Relaxed structures: Bi5SbTe9

One point defect at a time was put into Bi5SbTe9: Te vacancy (site 5 of 9); Bi vacancy (site 1 of 5); Sb interstitial. The perfect cell has 45 atoms. Its lattice was held, and the atoms relaxed.

Bi5SbTe9 (P3m1), relaxed in r2SCAN+D3(BJ)-ATM+SOC:
{"group": "P3m1", "cell": {"a": 4.391, "c": 31.067}, "sites": [["Bi", "1a", 0, 0, 0.5992], ["Bi", "1b", "1/3", "2/3", 0.7315], ["Bi", "1b", "1/3", "2/3", 0.9345], ["Bi", "1c", "2/3", "1/3", 0.0668], ["Bi", "1c", "2/3", "1/3", 0.2698], ["Sb", "1a", 0, 0, 0.3985], ["Te", "1a", 0, 0, 0.0007], ["Te", "1a", 0, 0, 0.2138], ["Te", "1a", 0, 0, 0.7873], ["Te", "1b", "1/3", "2/3", 0.1227], ["Te", "1b", "1/3", "2/3", 0.3365], ["Te", "1b", "1/3", "2/3", 0.5433], ["Te", "1c", "2/3", "1/3", 0.4516], ["Te", "1c", "2/3", "1/3", 0.6653], ["Te", "1c", "2/3", "1/3", 0.8787]]}

A neutral Te vacancy (site 5 of 9) in Bi5SbTe9 (P3m1), 45-atom cell, relaxed in r2SCAN+D3(BJ):
{"group": "P31m", "cell": {"a": 7.577, "c": 31.288}, "sites": [["Bi", "1a", 0, 0, 0.0658], ["Bi", "1a", 0, 0, 0.2723], ["Bi", "2b", "1/3", "2/3", 0.0657], ["Bi", "2b", "1/3", "2/3", 0.2719], ["Bi", "3c", 0, 0.3341, 0.9346], ["Bi", "3c", 0, 0.3488, 0.7279], ["Bi", "3c", 0, 0.7176, 0.6002], ["Sb", "3c", 0, 0.6687, 0.3995], ["Te", "1a", 0, 0, 0.4526], ["Te", "1a", 0, 0, 0.879], ["Te", "2b", "1/3", "2/3", 0.4518], ["Te", "2b", "1/3", "2/3", 0.665], ["Te", "2b", "1/3", "2/3", 0.8798], ["Te", "3c", 0, 0.3333, 0.1206], ["Te", "3c", 0, 0.3335, 0.3374], ["Te", "3c", 0, 0.341, 0.5455], ["Te", "3c", 0, 0.6611, 0.7833], ["Te", "3c", 0, 0.6664, 0.9999], ["Te", "3c", 0, 0.667, 0.2168]]}

A neutral Te vacancy (site 5 of 9) in Bi5SbTe9 (P3m1), 45-atom cell, relaxed in rVV10:
{"group": "P31m", "cell": {"a": 7.752, "c": 30.944}, "sites": [["Bi", "1a", 0, 0, 0.0669], ["Bi", "1a", 0, 0, 0.2708], ["Bi", "2b", "1/3", "2/3", 0.067], ["Bi", "2b", "1/3", "2/3", 0.2702], ["Bi", "3c", 0, 0.3343, 0.9324], ["Bi", "3c", 0, 0.3442, 0.7292], ["Bi", "3c", 0, 0.707, 0.5998], ["Sb", "3c", 0, 0.6689, 0.4017], ["Te", "1a", 0, 0, 0.4571], ["Te", "1a", 0, 0, 0.8752], ["Te", "2b", "1/3", "2/3", 0.4554], ["Te", "2b", "1/3", "2/3", 0.6645], ["Te", "2b", "1/3", "2/3", 0.876], ["Te", "3c", 0, 0.3334, 0.1233], ["Te", "3c", 0, 0.3336, 0.3375], ["Te", "3c", 0, 0.3427, 0.5436], ["Te", "3c", 0, 0.6638, 0.7858], ["Te", "3c", 0, 0.6668, 0.9992], ["Te", "3c", 0, 0.6672, 0.2137]]}

A neutral Te vacancy (site 5 of 9) in Bi5SbTe9 (P3m1), 45-atom cell, relaxed in r2SCAN+D3(BJ)-ATM+SOC:
{"group": "P31m", "cell": {"a": 7.606, "c": 31.067}, "sites": [["Bi", "1a", 0, 0, 0.7289], ["Bi", "1a", 0, 0, 0.9333], ["Bi", "2b", "1/3", "2/3", 0.7292], ["Bi", "2b", "1/3", "2/3", 0.9332], ["Bi", "3c", 0, 0.2849, 0.401], ["Bi", "3c", 0, 0.6494, 0.271], ["Bi", "3c", 0, 0.6658, 0.0658], ["Sb", "3c", 0, 0.3313, 0.6004], ["Te", "1a", 0, 0, 0.1223], ["Te", "1a", 0, 0, 0.5464], ["Te", "2b", "1/3", "2/3", 0.1214], ["Te", "2b", "1/3", "2/3", 0.335], ["Te", "2b", "1/3", "2/3", 0.5476], ["Te", "3c", 0, 0.3328, 0.7852], ["Te", "3c", 0, 0.3334, 0.9996], ["Te", "3c", 0, 0.3376, 0.2147], ["Te", "3c", 0, 0.6577, 0.4566], ["Te", "3c", 0, 0.6661, 0.6623], ["Te", "3c", 0, 0.6666, 0.8773]]}

A neutral Bi vacancy (site 1 of 5) in Bi5SbTe9 (P3m1), 45-atom cell, relaxed in r2SCAN+D3(BJ):
{"group": "P31m", "cell": {"a": 7.577, "c": 31.288}, "sites": [["Bi", "2b", "1/3", "2/3", 0.5919], ["Bi", "3c", 0, 0.3335, 0.0647], ["Bi", "3c", 0, 0.3337, 0.2772], ["Bi", "3c", 0, 0.6593, 0.7223], ["Bi", "3c", 0, 0.6666, 0.9323], ["Sb", "1a", 0, 0, 0.4092], ["Sb", "2b", "1/3", "2/3", 0.4065], ["Te", "1a", 0, 0, 0.2216], ["Te", "1a", 0, 0, 0.7787], ["Te", "1a", 0, 0, 0.9988], ["Te", "2b", "1/3", "2/3", 0.2216], ["Te", "2b", "1/3", "2/3", 0.7796], ["Te", "2b", "1/3", "2/3", 0.999], ["Te", "3c", 0, 0.3295, 0.6601], ["Te", "3c", 0, 0.3324, 0.8772], ["Te", "3c", 0, 0.3374, 0.4601], ["Te", "3c", 0, 0.6666, 0.12], ["Te", "3c", 0, 0.6675, 0.3434], ["Te", "3c", 0, 0.6725, 0.5413]]}

A neutral Bi vacancy (site 1 of 5) in Bi5SbTe9 (P3m1), 45-atom cell, relaxed in rVV10:
{"group": "P31m", "cell": {"a": 7.752, "c": 30.944}, "sites": [["Bi", "2b", "1/3", "2/3", 0.5936], ["Bi", "3c", 0, 0.3336, 0.0669], ["Bi", "3c", 0, 0.3341, 0.2725], ["Bi", "3c", 0, 0.6589, 0.7261], ["Bi", "3c", 0, 0.6666, 0.9311], ["Sb", "1a", 0, 0, 0.4086], ["Sb", "2b", "1/3", "2/3", 0.4052], ["Te", "1a", 0, 0, 0.2152], ["Te", "1a", 0, 0, 0.7845], ["Te", "1a", 0, 0, 0.9996], ["Te", "2b", "1/3", "2/3", 0.2152], ["Te", "2b", "1/3", "2/3", 0.7847], ["Te", "2b", "1/3", "2/3", 0.9998], ["Te", "3c", 0, 0.33, 0.6621], ["Te", "3c", 0, 0.3317, 0.8744], ["Te", "3c", 0, 0.3405, 0.4605], ["Te", "3c", 0, 0.6667, 0.124], ["Te", "3c", 0, 0.6688, 0.3401], ["Te", "3c", 0, 0.6742, 0.5412]]}

A neutral Bi vacancy (site 1 of 5) in Bi5SbTe9 (P3m1), 45-atom cell, relaxed in r2SCAN+D3(BJ)-ATM+SOC:
{"group": "P31m", "cell": {"a": 7.606, "c": 31.067}, "sites": [["Bi", "2b", "1/3", "2/3", 0.408], ["Bi", "3c", 0, 0.3336, 0.0674], ["Bi", "3c", 0, 0.3409, 0.275], ["Bi", "3c", 0, 0.666, 0.7263], ["Bi", "3c", 0, 0.6665, 0.9337], ["Sb", "1a", 0, 0, 0.5941], ["Sb", "2b", "1/3", "2/3", 0.5959], ["Te", "1a", 0, 0, 0.2172], ["Te", "1a", 0, 0, 0.7825], ["Te", "1a", 0, 0, 0.9998], ["Te", "2b", "1/3", "2/3", 0.2165], ["Te", "2b", "1/3", "2/3", 0.7827], ["Te", "2b", "1/3", "2/3", 0.9997], ["Te", "3c", 0, 0.3264, 0.4587], ["Te", "3c", 0, 0.3327, 0.6586], ["Te", "3c", 0, 0.3332, 0.8772], ["Te", "3c", 0, 0.6644, 0.542], ["Te", "3c", 0, 0.6679, 0.1234], ["Te", "3c", 0, 0.6705, 0.3376]]}

A neutral Sb interstitial in Bi5SbTe9 (P3m1), 45-atom cell, relaxed in r2SCAN+D3(BJ):
{"group": "P31m", "cell": {"a": 7.577, "c": 31.288}, "sites": [["Bi", "1a", 0, 0, 0.7156], ["Bi", "1a", 0, 0, 0.95], ["Bi", "2b", "1/3", "2/3", 0.7184], ["Bi", "2b", "1/3", "2/3", 0.9472], ["Bi", "3c", 0, 0.3329, 0.589], ["Bi", "3c", 0, 0.6666, 0.2721], ["Bi", "3c", 0, 0.6671, 0.0766], ["Sb", "1a", 0, 0, 0.8328], ["Sb", "3c", 0, 0.3334, 0.3973], ["Te", "1a", 0, 0, 0.1301], ["Te", "1a", 0, 0, 0.3365], ["Te", "1a", 0, 0, 0.5354], ["Te", "2b", "1/3", "2/3", 0.1311], ["Te", "2b", "1/3", "2/3", 0.3364], ["Te", "2b", "1/3", "2/3", 0.5344], ["Te", "3c", 0, 0.3326, 0.0108], ["Te", "3c", 0, 0.3329, 0.775], ["Te", "3c", 0, 0.3336, 0.2172], ["Te", "3c", 0, 0.6665, 0.4494], ["Te", "3c", 0, 0.6667, 0.8905], ["Te", "3c", 0, 0.6673, 0.6546]]}

A neutral Sb interstitial in Bi5SbTe9 (P3m1), 45-atom cell, relaxed in rVV10:
{"group": "P31m", "cell": {"a": 7.752, "c": 30.944}, "sites": [["Bi", "1a", 0, 0, 0.7158], ["Bi", "1a", 0, 0, 0.9499], ["Bi", "2b", "1/3", "2/3", 0.7198], ["Bi", "2b", "1/3", "2/3", 0.9459], ["Bi", "3c", 0, 0.3327, 0.5879], ["Bi", "3c", 0, 0.6667, 0.2707], ["Bi", "3c", 0, 0.6674, 0.0779], ["Sb", "1a", 0, 0, 0.8328], ["Sb", "3c", 0, 0.3334, 0.3985], ["Te", "1a", 0, 0, 0.1326], ["Te", "1a", 0, 0, 0.336], ["Te", "1a", 0, 0, 0.5331], ["Te", "2b", "1/3", "2/3", 0.1331], ["Te", "2b", "1/3", "2/3", 0.336], ["Te", "2b", "1/3", "2/3", 0.5325], ["Te", "3c", 0, 0.3327, 0.0103], ["Te", "3c", 0, 0.3341, 0.2146], ["Te", "3c", 0, 0.3389, 0.7776], ["Te", "3c", 0, 0.6609, 0.8881], ["Te", "3c", 0, 0.6658, 0.4518], ["Te", "3c", 0, 0.6673, 0.6553]]}

A neutral Sb interstitial in Bi5SbTe9 (P3m1), 45-atom cell, relaxed in r2SCAN+D3(BJ)-ATM+SOC:
{"group": "P31m", "cell": {"a": 7.606, "c": 31.067}, "sites": [["Bi", "1a", 0, 0, 0.0486], ["Bi", "1a", 0, 0, 0.2855], ["Bi", "2b", "1/3", "2/3", 0.0538], ["Bi", "2b", "1/3", "2/3", 0.2799], ["Bi", "3c", 0, 0.3319, 0.9225], ["Bi", "3c", 0, 0.3332, 0.7292], ["Bi", "3c", 0, 0.6682, 0.4116], ["Sb", "1a", 0, 0, 0.167], ["Sb", "3c", 0, 0.6664, 0.6029], ["Te", "1a", 0, 0, 0.4668], ["Te", "1a", 0, 0, 0.6634], ["Te", "1a", 0, 0, 0.8672], ["Te", "2b", "1/3", "2/3", 0.4669], ["Te", "2b", "1/3", "2/3", 0.6634], ["Te", "2b", "1/3", "2/3", 0.8672], ["Te", "3c", 0, 0.3318, 0.1112], ["Te", "3c", 0, 0.3339, 0.5501], ["Te", "3c", 0, 0.3356, 0.3446], ["Te", "3c", 0, 0.6648, 0.9892], ["Te", "3c", 0, 0.6661, 0.785], ["Te", "3c", 0, 0.6688, 0.2225]]}
